Relaxed structures: Pt4SSe6Te

In Pt4SSe6Te, one Se atom in 24 (site 3 of 6) was replaced by Cl, As or Bi. All runs used one cell of 48 atoms, in which the atoms and the lattice relaxed.

Pt4SSe6Te (P3m1), relaxed in PBE+D3(BJ):
{"group": "P3m1", "cell": {"a": 3.787, "c": 19.266}, "sites": [["Pt", "1a", 0, 0, 0.2462], ["Pt", "1a", 0, 0, 0.495], ["Pt", "1a", 0, 0, 0.7611], ["Pt", "1a", 0, 0, 0.9982], ["S", "1b", "1/3", "2/3", 0.9394], ["Se", "1b", "1/3", "2/3", 0.1802], ["Se", "1b", "1/3", "2/3", 0.4285], ["Se", "1c", "2/3", "1/3", 0.063], ["Se", "1c", "2/3", "1/3", 0.3123], ["Se", "1c", "2/3", "1/3", 0.5609], ["Se", "1c", "2/3", "1/3", 0.8294], ["Te", "1b", "1/3", "2/3", 0.6857]]}

Cl substituting for Se (site 3 of 6) in Pt4SSe6Te (P3m1), 1 in 24, relaxed in PBE+D3(BJ):
{"group": "P3m1", "cell": {"a": 7.572, "c": 19.335}, "sites": [["Cl", "1a", 0, 0, 0.6878], ["Pt", "1c", "2/3", "1/3", 0.0018], ["Pt", "1c", "2/3", "1/3", 0.2385], ["Pt", "1c", "2/3", "1/3", 0.5028], ["Pt", "1c", "2/3", "1/3", 0.7549], ["Pt", "3d", 0.1666, 0.3331, 0.0025], ["Pt", "3d", 0.1668, 0.3335, 0.2383], ["Pt", "3d", 0.1668, 0.3336, 0.5039], ["Pt", "3d", 0.1695, 0.3391, 0.7564], ["S", "1b", "1/3", "2/3", 0.0611], ["S", "3d", 0.3341, 0.167, 0.0606], ["Se", "1a", 0, 0, 0.1701], ["Se", "1a", 0, 0, 0.4385], ["Se", "1a", 0, 0, 0.9377], ["Se", "1b", "1/3", "2/3", 0.5701], ["Se", "1b", "1/3", "2/3", 0.8212], ["Se", "3d", 0.0006, 0.5003, 0.4378], ["Se", "3d", 0.0012, 0.5006, 0.6892], ["Se", "3d", 0.0021, 0.5011, 0.9373], ["Se", "3d", 0.3332, 0.1666, 0.821], ["Se", "3d", 0.3361, 0.168, 0.5699], ["Se", "3d", 0.5, 0, 0.1703], ["Te", "1b", "1/3", "2/3", 0.3134], ["Te", "3d", 0.333, 0.1665, 0.3135]]}

As substituting for Se (site 3 of 6) in Pt4SSe6Te (P3m1), 1 in 24, relaxed in PBE+D3(BJ):
{"group": "P3m1", "cell": {"a": 7.574, "c": 19.229}, "sites": [["As", "1a", 0, 0, 0.6868], ["Pt", "1c", "2/3", "1/3", 0.0016], ["Pt", "1c", "2/3", "1/3", 0.2391], ["Pt", "1c", "2/3", "1/3", 0.5069], ["Pt", "1c", "2/3", "1/3", 0.7524], ["Pt", "3d", 0.1665, 0.3329, 0.7524], ["Pt", "3d", 0.1665, 0.3331, 0.5058], ["Pt", "3d", 0.1667, 0.3333, 0.0014], ["Pt", "3d", 0.1667, 0.3334, 0.2392], ["S", "1b", "1/3", "2/3", 0.0602], ["S", "3d", 0.333, 0.1665, 0.06], ["Se", "1a", 0, 0, 0.1707], ["Se", "1a", 0, 0, 0.4397], ["Se", "1a", 0, 0, 0.9365], ["Se", "1b", "1/3", "2/3", 0.5721], ["Se", "1b", "1/3", "2/3", 0.8242], ["Se", "3d", 0.0001, 0.5001, 0.1707], ["Se", "3d", 0.0007, 0.5004, 0.9363], ["Se", "3d", 0.0017, 0.5008, 0.6873], ["Se", "3d", 0.3294, 0.1647, 0.5732], ["Se", "3d", 0.3306, 0.1653, 0.8172], ["Se", "3d", 0.5004, 0.0008, 0.4403], ["Te", "1b", "1/3", "2/3", 0.3149], ["Te", "3d", 0.3334, 0.1667, 0.3146]]}

Bi substituting for Se (site 3 of 6) in Pt4SSe6Te (P3m1), 1 in 24, relaxed in PBE+D3(BJ):
{"group": "P3m1", "cell": {"a": 7.593, "c": 19.427}, "sites": [["Bi", "1a", 0, 0, 0.6781], ["Pt", "1c", "2/3", "1/3", 0.004], ["Pt", "1c", "2/3", "1/3", 0.2382], ["Pt", "1c", "2/3", "1/3", 0.5005], ["Pt", "1c", "2/3", "1/3", 0.7557], ["Pt", "3d", 0.1665, 0.333, 0.0035], ["Pt", "3d", 0.1667, 0.3334, 0.2382], ["Pt", "3d", 0.167, 0.3339, 0.5013], ["Pt", "3d", 0.1709, 0.3419, 0.7581], ["S", "1b", "1/3", "2/3", 0.0615], ["S", "3d", 0.3327, 0.1663, 0.0613], ["Se", "1a", 0, 0, 0.1706], ["Se", "1a", 0, 0, 0.4358], ["Se", "1a", 0, 0, 0.9394], ["Se", "1b", "1/3", "2/3", 0.5679], ["Se", "1b", "1/3", "2/3", 0.8348], ["Se", "3d", 0.0002, 0.5001, 0.1707], ["Se", "3d", 0.0009, 0.5005, 0.9395], ["Se", "3d", 0.0013, 0.5007, 0.436], ["Se", "3d", 0.0041, 0.502, 0.6921], ["Se", "3d", 0.3309, 0.1654, 0.82], ["Se", "3d", 0.3337, 0.1668, 0.5668], ["Te", "1b", "1/3", "2/3", 0.3128], ["Te", "3d", 0.3331, 0.1666, 0.3126]]}
